Relaxed structures from a DFT study of Ta on Ti's site in TiO2 (I41/amd)

They can include metastable forms and reference structures, such as a clean host or a free molecule. Learned potentials proposed many of the starting structures, and made any amorphous part.

A periodic cell (O48TaTi23, charge +1), relaxed in r2SCAN:
72
Lattice="0 0 9.58 -7.5551 7.5551 0 -9.4438 -1.8888 4.79" pbc="T T T"
Ti -3.82 2.842 1.192
Ti -7.548 6.571 1.204
O -5.672 2.839 1.605
O -9.441 6.62 1.602
O -7.556 2.825 3.179
O -3.786 2.83 3.194
O -11.327 6.611 3.184
O -7.551 6.608 3.18
Ti -9.455 2.875 3.54
Ti -5.657 -0.948 3.596
Ti -5.681 2.829 3.609
Ti -9.443 6.621 3.578
O -9.438 0.943 3.975
O -5.663 0.94 4.003
O -1.883 0.947 4.003
O -13.215 4.72 3.999
O -9.438 4.73 3.991
O -5.67 4.716 4.001
O -9.447 -0.961 5.564
O -5.669 -0.943 5.583
O -13.228 2.835 5.582
O -5.675 2.829 5.583
O -9.451 2.853 5.567
O -9.448 6.618 5.578
Ta -9.444 0.948 5.985
Ti -5.626 0.936 5.984
Ti -1.884 0.951 5.99
Ti -13.221 4.722 5.987
Ti -5.672 4.718 5.987
Ti -9.453 4.766 5.992
O -7.539 0.945 6.407
O -3.774 0.949 6.396
O -11.351 0.951 6.412
O -15.111 4.728 6.393
O -11.334 4.73 6.393
O -7.561 4.724 6.392
O -9.439 0.939 8
O -5.655 0.939 7.982
O -1.882 0.938 7.972
O -13.219 4.712 7.975
O -9.444 4.713 7.971
O -5.667 4.709 7.974
Ti -11.379 0.947 8.432
Ti -7.516 0.933 8.435
Ti -3.768 0.945 8.397
Ti -15.105 4.711 8.381
Ti -11.334 4.729 8.382
Ti -7.556 4.705 8.369
O -7.54 -0.952 8.794
O -11.331 2.835 8.795
O -7.547 2.827 8.793
O -3.768 2.834 8.795
O -11.32 6.612 8.79
O -7.547 6.598 8.78
O -11.347 0.95 10.384
O -7.555 0.942 10.383
O -3.78 0.951 10.374
O -15.114 4.717 10.373
O -11.342 4.73 10.372
O -7.56 4.718 10.37
Ti -7.531 -0.969 10.779
Ti -7.559 2.829 10.778
Ti -11.357 2.856 10.774
Ti -11.328 6.616 10.777
O -9.44 -0.949 11.172
O -5.662 -0.938 11.184
O -13.229 2.841 11.183
O -9.45 2.852 11.173
O -7.547 -0.957 12.762
O -11.335 2.833 12.763
Ti -9.437 -0.994 13.122
Ti -13.23 2.836 13.174

A periodic cell (O96TaTi47, charge +1), relaxed in r2SCAN:
144
Lattice="0 -7.5551 9.58 0 7.5551 9.58 -11.3326 -7.5551 0" pbc="T T T"
O -3.777 -2.831 0.792
Ti -7.513 -4.724 1.194
O -5.658 -4.721 1.606
O -1.885 -0.941 1.603
O -7.546 -4.724 3.191
O -3.772 -4.724 3.184
O -3.777 -0.941 3.185
O 0 -0.944 3.182
Ti -9.441 -8.498 3.59
Ti -5.65 -4.724 3.606
Ti -5.666 -0.946 3.593
Ti -1.892 -0.947 3.591
Ti -9.402 -4.723 3.651
O -9.44 -6.608 4.005
O -5.66 -6.612 4.001
O -5.66 -2.835 4.001
O -1.891 -2.835 3.997
O -1.889 0.944 4.005
O -9.441 -8.502 5.579
O -9.43 -4.721 5.599
O -5.668 -4.723 5.585
O -1.89 -4.726 5.579
O -1.896 -0.952 5.58
O -5.668 -0.946 5.581
O -1.906 2.829 5.599
Ti -9.429 -10.389 5.98
Ti -9.439 -6.623 5.996
Ti -5.669 -6.615 5.988
Ti -9.439 -2.818 5.995
Ti -5.67 -2.832 5.988
Ti -1.903 -2.84 5.98
Ti -5.664 0.94 5.988
Ti -1.893 0.927 5.995
O -7.555 -6.617 6.398
O -3.781 -6.61 6.396
O -7.555 -2.829 6.398
O -3.78 -2.835 6.398
O 0 -2.822 6.379
O -3.778 0.939 6.398
O 0 0.944 6.391
O 0 4.721 6.391
O -9.445 -10.39 7.968
O -9.444 -6.617 7.976
O -5.665 -6.613 7.978
O -1.887 -6.613 7.969
O -9.444 -2.832 7.976
O -5.665 -2.835 7.979
O -1.886 -2.836 7.972
O -5.668 0.942 7.979
O -1.889 0.939 7.976
O -1.889 4.723 7.976
Ti -0.002 -2.796 8.325
Ti -7.553 -10.389 8.384
Ti -7.551 -6.616 8.386
Ti -3.781 -6.612 8.384
Ti -7.553 -2.836 8.386
Ti -3.782 -2.831 8.386
Ti -7.553 0.94 8.386
Ti -3.781 0.945 8.386
Ti -0.001 0.952 8.367
Ti 0 4.711 8.367
O -11.331 -12.278 8.768
O -11.33 -8.497 8.783
O -7.555 -8.504 8.79
O -3.775 -8.497 8.791
O -11.331 -4.723 8.787
O -7.556 -4.725 8.789
O -3.775 -4.722 8.795
O -7.555 -0.945 8.79
O -3.775 -0.946 8.79
O -3.775 2.834 8.789
O 0.001 6.605 8.782
O -7.558 -10.395 10.374
O -7.558 -6.615 10.372
O -3.778 -6.606 10.374
O -0.002 -6.625 10.354
O -7.559 -2.836 10.373
O -3.778 -2.838 10.376
O -0.001 -2.82 10.355
O -7.558 0.947 10.376
O -3.777 0.945 10.372
O -0.001 0.946 10.368
O -0.001 4.717 10.368
Ti -7.554 -8.504 10.777
Ti -3.779 -8.497 10.778
Ti -7.568 -4.726 10.772
Ti -3.819 -4.722 10.774
Ta 0 -4.722 10.781
Ti -7.553 -0.947 10.776
Ti -3.779 -0.943 10.777
Ti -0.001 -0.909 10.783
Ti -3.765 2.835 10.772
Ti 0 2.832 10.782
Ti 0.001 6.573 10.783
O -9.429 -12.276 11.202
O -9.448 -8.503 11.183
O -5.666 -8.5 11.184
O -9.448 -4.723 11.183
O -5.674 -4.723 11.186
O -1.904 -4.724 11.205
O -9.448 -0.941 11.18
O -5.666 -0.945 11.182
O -1.885 -0.947 11.181
O -1.884 2.833 11.184
O -11.331 -12.279 12.793
O -7.556 -8.506 12.764
O -7.561 -4.724 12.764
O -3.786 -4.724 12.773
O -3.777 -0.951 12.764
O -7.556 -0.943 12.764
O 0 -0.949 12.762
O 0 2.831 12.765
Ti -9.441 -8.499 13.171
Ti -9.447 -4.72 13.173
Ti -5.685 -4.722 13.187
Ti -1.934 -4.725 13.229
Ti -5.666 -0.946 13.173
Ti -1.892 -0.949 13.17
Ti -1.887 2.829 13.173
O -9.439 -10.389 13.586
O -9.44 -6.611 13.577
O -5.671 -6.611 13.581
O -9.44 -2.83 13.575
O -5.67 -2.834 13.581
O -1.889 -2.839 13.585
O -1.89 0.939 13.576
O -9.441 -8.495 15.16
O -9.446 -4.721 15.159
O -5.667 -4.724 15.165
O -5.667 -0.946 15.161
O -1.895 -0.945 15.158
Ti -9.431 -6.606 15.561
Ti -5.663 -2.832 15.568
Ti -1.893 -2.824 15.576
Ti -1.903 0.942 15.56
O -7.553 -6.609 15.977
O -7.552 -2.835 15.975
O -3.778 -2.829 15.978
O -0.001 0.933 15.958
O -9.447 -6.612 17.551
O -5.668 -2.834 17.558
Ti -0.001 0.904 17.906
Ti -3.781 -2.831 17.965
O -7.556 -4.724 18.374

A periodic cell (O48TaTi23, charge +1), relaxed in HSE06:
72
Lattice="0 0 9.58 -7.5551 7.5551 0 -9.4438 -1.8888 4.79" pbc="T T T"
Ti -3.822 2.841 1.193
Ti -7.548 6.569 1.203
O -5.671 2.84 1.615
O -9.442 6.62 1.614
O -7.556 2.827 3.168
O -3.784 2.829 3.184
O -11.328 6.611 3.172
O -7.551 6.607 3.167
Ti -9.454 2.879 3.541
Ti -5.658 -0.948 3.595
Ti -5.68 2.831 3.608
Ti -9.444 6.621 3.579
O -9.438 0.944 3.983
O -5.661 0.942 4.016
O -1.884 0.947 4.014
O -13.214 4.72 4.011
O -9.438 4.729 4.001
O -5.668 4.718 4.013
O -9.449 -0.956 5.556
O -5.669 -0.943 5.571
O -13.229 2.834 5.571
O -9.452 2.847 5.558
O -5.674 2.83 5.571
O -9.45 6.615 5.569
Ta -9.443 0.946 5.986
Ti -5.624 0.936 5.985
Ti -1.886 0.948 5.988
Ti -13.221 4.722 5.987
Ti -5.67 4.718 5.988
Ti -9.451 4.766 5.991
O -7.544 0.947 6.418
O -3.775 0.949 6.406
O -11.346 0.951 6.42
O -15.112 4.726 6.405
O -11.333 4.731 6.405
O -7.56 4.724 6.405
O -9.44 0.938 7.991
O -5.655 0.938 7.973
O -1.882 0.936 7.958
O -13.219 4.713 7.963
O -9.444 4.713 7.958
O -5.666 4.709 7.963
Ti -11.381 0.948 8.432
Ti -7.513 0.935 8.435
Ti -3.768 0.944 8.397
Ti -15.105 4.713 8.381
Ti -11.336 4.729 8.382
Ti -7.556 4.708 8.37
O -7.538 -0.95 8.805
O -11.333 2.834 8.806
O -7.545 2.828 8.805
O -3.768 2.833 8.807
O -11.319 6.611 8.801
O -7.548 6.6 8.79
O -11.351 0.947 10.37
O -7.553 0.943 10.369
O -3.781 0.95 10.361
O -15.114 4.719 10.362
O -11.342 4.728 10.361
O -7.561 4.72 10.36
Ti -7.53 -0.97 10.779
Ti -7.556 2.831 10.778
Ti -11.357 2.857 10.774
Ti -11.329 6.615 10.776
O -9.442 -0.951 11.187
O -5.663 -0.939 11.195
O -13.227 2.841 11.194
O -9.448 2.853 11.187
O -7.549 -0.96 12.75
O -11.333 2.834 12.75
Ti -9.437 -0.995 13.123
Ti -13.23 2.837 13.174

A periodic cell (O48TaTi23, net moment 1 μB), relaxed in HSE06:
72
Lattice="0 0 9.58 -7.5551 7.5551 0 -9.4438 -1.8888 4.79" pbc="T T T"
Ti -3.828 2.839 1.189
Ti -7.557 6.569 1.198
O -5.663 2.834 1.615
O -9.433 6.616 1.614
O -7.552 2.829 3.171
O -3.783 2.827 3.184
O -11.323 6.61 3.174
O -7.55 6.604 3.168
Ti -9.449 2.876 3.537
Ti -5.657 -0.953 3.592
Ti -5.675 2.83 3.608
Ti -9.439 6.62 3.577
O -9.442 0.948 3.981
O -5.664 0.943 4.015
O -1.888 0.944 4.012
O -13.22 4.724 4.01
O -9.44 4.73 4.001
O -5.67 4.716 4.01
O -9.442 -0.953 5.559
O -5.668 -0.942 5.572
O -13.225 2.837 5.574
O -9.45 2.847 5.56
O -5.672 2.826 5.572
O -9.446 6.611 5.57
Ta -9.448 0.947 5.984
Ti -5.628 0.94 5.985
Ti -1.891 0.949 5.993
Ti -13.227 4.722 5.985
Ti -5.672 4.724 5.992
Ti -9.454 4.767 5.995
O -7.548 0.948 6.418
O -3.782 0.948 6.404
O -11.344 0.953 6.418
O -15.11 4.728 6.404
O -11.338 4.732 6.404
O -7.566 4.721 6.403
O -9.448 0.939 7.991
O -5.664 0.944 7.974
O -1.888 0.944 7.962
O -13.224 4.714 7.963
O -9.453 4.718 7.959
O -5.672 4.717 7.965
Ti -7.5 0.937 8.439
Ti -3.758 0.943 8.398
Ti -11.375 0.951 8.44
Ti -15.099 4.714 8.384
Ti -11.327 4.73 8.385
Ti -7.547 4.708 8.369
O -7.547 -0.953 8.801
O -11.341 2.831 8.803
O -7.557 2.827 8.802
O -3.779 2.836 8.805
O -11.331 6.609 8.798
O -7.559 6.602 8.789
O -11.341 0.943 10.37
O -7.54 0.942 10.37
O -3.771 0.952 10.364
O -15.106 4.713 10.362
O -11.329 4.727 10.364
O -7.55 4.723 10.363
Ti -7.539 -0.965 10.779
Ti -7.563 2.833 10.774
Ti -11.362 2.859 10.78
Ti -11.341 6.614 10.775
O -9.442 -0.954 11.184
O -5.655 -0.947 11.193
O -13.228 2.834 11.192
O -9.44 2.842 11.187
O -7.546 -0.956 12.752
O -11.332 2.838 12.753
Ti -9.433 -0.995 13.117
Ti -13.223 2.832 13.171

A periodic cell (O48TaTi23, charge +1), relaxed in DD-RSH-CAM:
72
Lattice="0 0 9.58 -7.5551 7.5551 0 -9.4438 -1.8888 4.79" pbc="T T T"
Ti -3.821 2.841 1.193
Ti -7.549 6.571 1.202
O -5.67 2.839 1.624
O -9.443 6.618 1.624
O -7.556 2.831 3.158
O -3.784 2.83 3.174
O -11.328 6.612 3.162
O -7.551 6.608 3.156
Ti -9.453 2.881 3.542
Ti -5.659 -0.948 3.595
Ti -5.678 2.832 3.607
Ti -9.444 6.62 3.58
O -9.439 0.944 3.987
O -5.663 0.942 4.027
O -1.887 0.947 4.024
O -13.216 4.72 4.021
O -9.44 4.729 4.011
O -5.669 4.718 4.023
O -9.447 -0.953 5.546
O -9.451 2.843 5.549
O -5.668 -0.942 5.562
O -13.228 2.833 5.561
O -5.673 2.83 5.561
O -9.449 6.614 5.56
Ta -9.443 0.946 5.985
Ti -5.626 0.937 5.985
Ti -1.888 0.946 5.987
Ti -13.222 4.722 5.987
Ti -5.669 4.72 5.987
Ti -9.451 4.764 5.99
O -7.548 0.946 6.428
O -3.777 0.948 6.415
O -11.343 0.95 6.43
O -15.112 4.725 6.415
O -11.333 4.729 6.415
O -7.56 4.723 6.415
O -1.882 0.935 7.948
O -9.443 4.714 7.947
O -9.439 0.939 7.987
O -5.655 0.939 7.963
O -13.219 4.715 7.953
O -5.666 4.71 7.953
Ti -11.383 0.947 8.432
Ti -7.51 0.936 8.435
Ti -3.768 0.943 8.396
Ti -15.105 4.713 8.381
Ti -11.336 4.728 8.382
Ti -7.555 4.708 8.371
O -7.539 -0.948 8.815
O -11.337 2.832 8.816
O -7.545 2.828 8.815
O -3.77 2.832 8.818
O -11.321 6.611 8.811
O -7.549 6.6 8.8
O -11.352 0.946 10.36
O -7.549 0.944 10.359
O -3.78 0.95 10.351
O -15.112 4.72 10.351
O -11.341 4.727 10.351
O -7.559 4.722 10.351
Ti -7.532 -0.968 10.779
Ti -7.554 2.834 10.777
Ti -11.356 2.856 10.775
Ti -11.331 6.614 10.775
O -9.444 -0.954 11.197
O -5.664 -0.941 11.205
O -13.226 2.84 11.205
O -9.447 2.853 11.198
O -7.55 -0.96 12.739
O -11.332 2.837 12.74
Ti -9.438 -0.997 13.123
Ti -13.229 2.837 13.174

A periodic cell (O48TaTi23, net moment 1 μB), relaxed in DD-RSH-CAM:
72
Lattice="0 0 9.58 -7.5551 7.5551 0 -9.4438 -1.8888 4.79" pbc="T T T"
Ti -3.826 2.839 1.189
Ti -7.557 6.571 1.197
O -5.661 2.835 1.625
O -9.433 6.615 1.625
O -7.552 2.833 3.161
O -3.783 2.829 3.174
O -11.323 6.612 3.164
O -7.551 6.606 3.157
Ti -9.448 2.877 3.539
Ti -5.658 -0.953 3.591
Ti -5.674 2.831 3.607
Ti -9.44 6.619 3.579
O -9.442 0.948 3.984
O -5.664 0.944 4.025
O -1.89 0.944 4.022
O -13.22 4.725 4.021
O -9.441 4.73 4.011
O -5.67 4.716 4.019
O -9.442 -0.949 5.549
O -5.667 -0.941 5.562
O -13.225 2.837 5.565
O -9.449 2.844 5.551
O -5.671 2.826 5.561
O -9.447 6.609 5.561
Ta -9.448 0.946 5.983
Ti -5.629 0.941 5.986
Ti -1.893 0.947 5.993
Ti -13.227 4.722 5.985
Ti -5.67 4.725 5.992
Ti -9.453 4.766 5.994
O -7.552 0.947 6.428
O -3.783 0.946 6.413
O -11.34 0.952 6.428
O -15.11 4.726 6.414
O -11.337 4.73 6.414
O -7.566 4.721 6.413
O -9.453 4.719 7.949
O -9.449 0.939 7.987
O -5.664 0.943 7.964
O -1.888 0.942 7.951
O -13.224 4.715 7.953
O -5.672 4.717 7.955
Ti -11.377 0.949 8.44
Ti -7.499 0.937 8.439
Ti -3.759 0.942 8.397
Ti -15.099 4.714 8.384
Ti -11.328 4.729 8.387
Ti -7.547 4.709 8.371
O -7.545 -0.952 8.81
O -11.342 2.829 8.812
O -7.555 2.827 8.811
O -3.779 2.836 8.816
O -11.331 6.609 8.807
O -7.559 6.602 8.799
O -11.344 0.941 10.36
O -7.538 0.943 10.36
O -3.772 0.952 10.355
O -15.106 4.714 10.352
O -11.331 4.726 10.354
O -7.551 4.724 10.354
Ti -7.539 -0.964 10.779
Ti -7.561 2.835 10.774
Ti -11.361 2.858 10.78
Ti -11.341 6.613 10.774
O -9.443 -0.957 11.194
O -5.655 -0.948 11.203
O -13.228 2.834 11.203
O -9.438 2.843 11.198
O -7.547 -0.957 12.742
O -11.33 2.84 12.744
Ti -9.434 -0.997 13.117
Ti -13.223 2.833 13.171
